Computed properties of Mn2Ge2Se3Te (Pm)

Mn2Ge2Se3Te was built from Sn2Ge2Se3Te (Pm; itself made from GeSe by substitution) by replacing Sn by Mn.

The geometry is from rev-vdW-DF2 (VASP, 500 eV cutoff) under symmetry constraints.

Computing times, on virtual CPUs of a shared server
Method | k-points | One run
rev-vdW-DF2 (VASP) | 8×9×3 | 5 min on 8 CPUs
One run is the wall time to compute the 8-atom cell from scratch, at fixed geometry with those k-points, plus any analysis of its bands, orbitals and charges, which differs between methods.

An atom moved by 1.1 Å as the cell relaxed, so its bonds may not be those that it was built with. The density of states is a broadened average over interpolated bands, and can be 20% or more from the value at the Fermi level itself. The formation energy's elemental references include antiferromagnetic fcc Mn. The spins were started parallel, and another order may lie lower.

The crystal is monoclinic (Pm). Its primitive cell in extended XYZ format, in Å:
8
Lattice="0 3.9907 0.01 3.9549 0 0 0 -0.0767 -11.2676" pbc="T T T"
Ge 0 2.825 -9.974
Ge 1.977 0.814 -7.094
Se 1.977 0.984 -9.944
Se 0 3.001 -1.393
Se 0 3.028 -6.94
Mn 1.977 0.961 -1.295
Mn 0 3.017 -4.265
Te 1.977 1.026 -4.125

Formation energy (eV/atom): rev-vdW-DF2 gives −0.162
Spin moment per atom (μB): rev-vdW-DF2 gives 1.20
Volume per atom (Å³): rev-vdW-DF2 gives 22.23
Density of states at E_F (states/eV per atom): rev-vdW-DF2 gives 0.27

It has no band gap in rev-vdW-DF2, and the states at the Fermi level are mainly Mn d.